Relaxed structures: CaAgBi

Hydrostatic pressure was applied to CaAgBi. The atoms and the lattice relaxed at each pressure.

CaAgBi (P63mc), relaxed in r2SCAN (our DFT code):
{"group": "P6_3mc", "cell": {"a": 4.849, "c": 7.839}, "sites": [["Ag", "2b", "1/3", "2/3", 0.1829], ["Bi", "2b", "1/3", "2/3", 0.785], ["Ca", "2a", 0, 0, 0.0008]]}

CaAgBi (P63mc), relaxed in PBEsol (VASP):
{"group": "P6_3mc", "cell": {"a": 4.809, "c": 7.686}, "sites": [["Ag", "2b", "1/3", "2/3", 0.1836], ["Bi", "2b", "1/3", "2/3", 0.7842], ["Ca", "2a", 0, 0, 0.0009]]}

CaAgBi (P63mc), relaxed in LDA+SOC (our DFT code):
{"group": "P6_3mc", "cell": {"a": 4.74, "c": 7.582}, "sites": [["Ag", "2b", "1/3", "2/3", 0.1826], ["Bi", "2b", "1/3", "2/3", 0.7849], ["Ca", "2a", 0, 0, 0.0011]]}

CaAgBi (P63mc), relaxed in vdW-DF3-opt2 (Quantum ESPRESSO):
{"group": "P6_3mc", "cell": {"a": 4.839, "c": 7.748}, "sites": [["Ag", "2b", "1/3", "2/3", 0.1827], ["Bi", "2b", "1/3", "2/3", 0.785], ["Ca", "2a", 0, 0, 0.001]]}

CaAgBi (P63mc), relaxed in r2SCAN+SOC (our DFT code):
{"group": "P6_3mc", "cell": {"a": 4.849, "c": 7.84}, "sites": [["Ag", "2b", "1/3", "2/3", 0.1832], ["Bi", "2b", "1/3", "2/3", 0.7849], ["Ca", "2a", 0, 0, 0.0005]]}

CaAgBi (P63mc), relaxed in r2SCANh (our DFT code):
{"group": "P6_3mc", "cell": {"a": 4.845, "c": 7.835}, "sites": [["Ag", "2b", "1/3", "2/3", 0.1841], ["Bi", "2b", "1/3", "2/3", 0.7845], ["Ca", "2a", 0, 0, 0]]}

CaAgBi (P63mc), relaxed in HSE06 (our DFT code):
{"group": "P6_3mc", "cell": {"a": 4.87, "c": 7.831}, "sites": [["Ag", "2b", "1/3", "2/3", 0.1855], ["Bi", "2b", "1/3", "2/3", 0.7839], ["Ca", "2a", 0, 0, 0.4993]]}

CaAgBi (P63mc), relaxed in LDA (CP2K):
{"group": "P6_3mc", "cell": {"a": 4.753, "c": 7.617}, "sites": [["Ag", "2b", "1/3", "2/3", 0.1808], ["Bi", "2b", "1/3", "2/3", 0.7859], ["Ca", "2a", 0, 0, 0.002]]}

CaAgBi (P63mc), at 2 GPa, relaxed in r2SCAN (our DFT code):
{"group": "P6_3mc", "cell": {"a": 4.801, "c": 7.699}, "sites": [["Ag", "2b", "1/3", "2/3", 0.1838], ["Bi", "2b", "1/3", "2/3", 0.7845], ["Ca", "2a", 0, 0, 0.0004]]}

CaAgBi (P63mc), at 2 GPa, relaxed in PBEsol (VASP):
{"group": "P6_3mc", "cell": {"a": 4.765, "c": 7.551}, "sites": [["Ag", "2b", "1/3", "2/3", 0.1848], ["Bi", "2b", "1/3", "2/3", 0.7837], ["Ca", "2a", 0, 0, 0.0002]]}

CaAgBi (P63mc), at 2 GPa, relaxed in LDA+SOC (our DFT code):
{"group": "P6_3mc", "cell": {"a": 4.701, "c": 7.454}, "sites": [["Ag", "2b", "1/3", "2/3", 0.184], ["Bi", "2b", "1/3", "2/3", 0.7843], ["Ca", "2a", 0, 0, 0.0004]]}

CaAgBi (P63mc), at 2 GPa, relaxed in vdW-DF3-opt2 (Quantum ESPRESSO):
{"group": "P6_3mc", "cell": {"a": 4.793, "c": 7.603}, "sites": [["Ag", "2b", "1/3", "2/3", 0.1843], ["Bi", "2b", "1/3", "2/3", 0.784], ["Ca", "2a", 0, 0, 0.0004]]}

CaAgBi (P63mc), at 2 GPa, relaxed in r2SCAN+SOC (our DFT code):
{"group": "P6_3mc", "cell": {"a": 4.801, "c": 7.696}, "sites": [["Ag", "2b", "1/3", "2/3", 0.1843], ["Bi", "2b", "1/3", "2/3", 0.7844], ["Ca", "2a", 0, 0, 0.0001]]}

CaAgBi (P63mc), at 2 GPa, relaxed in r2SCANh (our DFT code):
{"group": "P6_3mc", "cell": {"a": 4.797, "c": 7.696}, "sites": [["Ag", "2b", "1/3", "2/3", 0.1848], ["Bi", "2b", "1/3", "2/3", 0.7841], ["Ca", "2a", 0, 0, 0.4997]]}

CaAgBi (P63mc), at 2 GPa, relaxed in HSE06 (our DFT code):
{"group": "P6_3mc", "cell": {"a": 4.819, "c": 7.685}, "sites": [["Ag", "2b", "1/3", "2/3", 0.1863], ["Bi", "2b", "1/3", "2/3", 0.7834], ["Ca", "2a", 0, 0, 0.499]]}

CaAgBi (P63mc), at 2 GPa, relaxed in LDA (CP2K):
{"group": "P6_3mc", "cell": {"a": 4.715, "c": 7.497}, "sites": [["Ag", "2b", "1/3", "2/3", 0.1821], ["Bi", "2b", "1/3", "2/3", 0.7853], ["Ca", "2a", 0, 0, 0.0014]]}

CaAgBi (P63mc), at 4 GPa, relaxed in r2SCAN (our DFT code):
{"group": "P6_3mc", "cell": {"a": 4.761, "c": 7.579}, "sites": [["Ag", "2b", "1/3", "2/3", 0.1848], ["Bi", "2b", "1/3", "2/3", 0.7839], ["Ca", "2a", 0, 0, 0]]}

CaAgBi (P63mc), at 4 GPa, relaxed in PBEsol (VASP):
{"group": "P6_3mc", "cell": {"a": 4.727, "c": 7.431}, "sites": [["Ag", "2b", "1/3", "2/3", 0.1862], ["Bi", "2b", "1/3", "2/3", 0.7829], ["Ca", "2a", 0, 0, 0.4997]]}

CaAgBi (P63mc), at 4 GPa, relaxed in LDA+SOC (our DFT code):
{"group": "P6_3mc", "cell": {"a": 4.666, "c": 7.346}, "sites": [["Ag", "2b", "1/3", "2/3", 0.1855], ["Bi", "2b", "1/3", "2/3", 0.7835], ["Ca", "2a", 0, 0, 0.4997]]}

CaAgBi (P63mc), at 4 GPa, relaxed in vdW-DF3-opt2 (Quantum ESPRESSO):
{"group": "P6_3mc", "cell": {"a": 4.754, "c": 7.479}, "sites": [["Ag", "2b", "1/3", "2/3", 0.1857], ["Bi", "2b", "1/3", "2/3", 0.7832], ["Ca", "2a", 0, 0, 0.4998]]}

CaAgBi (P63mc), at 4 GPa, relaxed in r2SCAN+SOC (our DFT code):
{"group": "P6_3mc", "cell": {"a": 4.76, "c": 7.573}, "sites": [["Ag", "2b", "1/3", "2/3", 0.1853], ["Bi", "2b", "1/3", "2/3", 0.7838], ["Ca", "2a", 0, 0, 0.4997]]}

CaAgBi (P63mc), at 4 GPa, relaxed in r2SCANh (our DFT code):
{"group": "P6_3mc", "cell": {"a": 4.756, "c": 7.577}, "sites": [["Ag", "2b", "1/3", "2/3", 0.1856], ["Bi", "2b", "1/3", "2/3", 0.7837], ["Ca", "2a", 0, 0, 0.4994]]}

CaAgBi (P63mc), at 4 GPa, relaxed in HSE06 (our DFT code):
{"group": "P6_3mc", "cell": {"a": 4.777, "c": 7.561}, "sites": [["Ag", "2b", "1/3", "2/3", 0.1871], ["Bi", "2b", "1/3", "2/3", 0.7829], ["Ca", "2a", 0, 0, 0.4988]]}

CaAgBi (P63mc), at 4 GPa, relaxed in LDA (CP2K):
{"group": "P6_3mc", "cell": {"a": 4.68, "c": 7.392}, "sites": [["Ag", "2b", "1/3", "2/3", 0.1834], ["Bi", "2b", "1/3", "2/3", 0.7846], ["Ca", "2a", 0, 0, 0.0007]]}

CaAgBi (P63mc), at 6 GPa, relaxed in r2SCAN (our DFT code):
{"group": "P6_3mc", "cell": {"a": 4.727, "c": 7.473}, "sites": [["Ag", "2b", "1/3", "2/3", 0.1858], ["Bi", "2b", "1/3", "2/3", 0.7833], ["Ca", "2a", 0, 0, 0.4996]]}

CaAgBi (P63mc), at 6 GPa, relaxed in PBEsol (VASP):
{"group": "P6_3mc", "cell": {"a": 4.696, "c": 7.328}, "sites": [["Ag", "2b", "1/3", "2/3", 0.1874], ["Bi", "2b", "1/3", "2/3", 0.7822], ["Ca", "2a", 0, 0, 0.4991]]}

CaAgBi (P63mc), at 6 GPa, relaxed in LDA+SOC (our DFT code):
{"group": "P6_3mc", "cell": {"a": 4.639, "c": 7.246}, "sites": [["Ag", "2b", "1/3", "2/3", 0.1866], ["Bi", "2b", "1/3", "2/3", 0.7829], ["Ca", "2a", 0, 0, 0.4992]]}

CaAgBi (P63mc), at 6 GPa, relaxed in vdW-DF3-opt2 (Quantum ESPRESSO):
{"group": "P6_3mc", "cell": {"a": 4.721, "c": 7.37}, "sites": [["Ag", "2b", "1/3", "2/3", 0.187], ["Bi", "2b", "1/3", "2/3", 0.7824], ["Ca", "2a", 0, 0, 0.4992]]}

CaAgBi (P63mc), at 6 GPa, relaxed in r2SCAN+SOC (our DFT code):
{"group": "P6_3mc", "cell": {"a": 4.726, "c": 7.464}, "sites": [["Ag", "2b", "1/3", "2/3", 0.1863], ["Bi", "2b", "1/3", "2/3", 0.7831], ["Ca", "2a", 0, 0, 0.4993]]}

CaAgBi (P63mc), at 6 GPa, relaxed in r2SCANh (our DFT code):
{"group": "P6_3mc", "cell": {"a": 4.722, "c": 7.473}, "sites": [["Ag", "2b", "1/3", "2/3", 0.1863], ["Bi", "2b", "1/3", "2/3", 0.7832], ["Ca", "2a", 0, 0, 0.4992]]}

CaAgBi (P63mc), at 6 GPa, relaxed in HSE06 (our DFT code):
{"group": "P6_3mc", "cell": {"a": 4.741, "c": 7.453}, "sites": [["Ag", "2b", "1/3", "2/3", 0.1879], ["Bi", "2b", "1/3", "2/3", 0.7823], ["Ca", "2a", 0, 0, 0.4985]]}

CaAgBi (P63mc), at 6 GPa, relaxed in LDA (CP2K):
{"group": "P6_3mc", "cell": {"a": 4.651, "c": 7.297}, "sites": [["Ag", "2b", "1/3", "2/3", 0.1845], ["Bi", "2b", "1/3", "2/3", 0.7839], ["Ca", "2a", 0, 0, 0.0002]]}
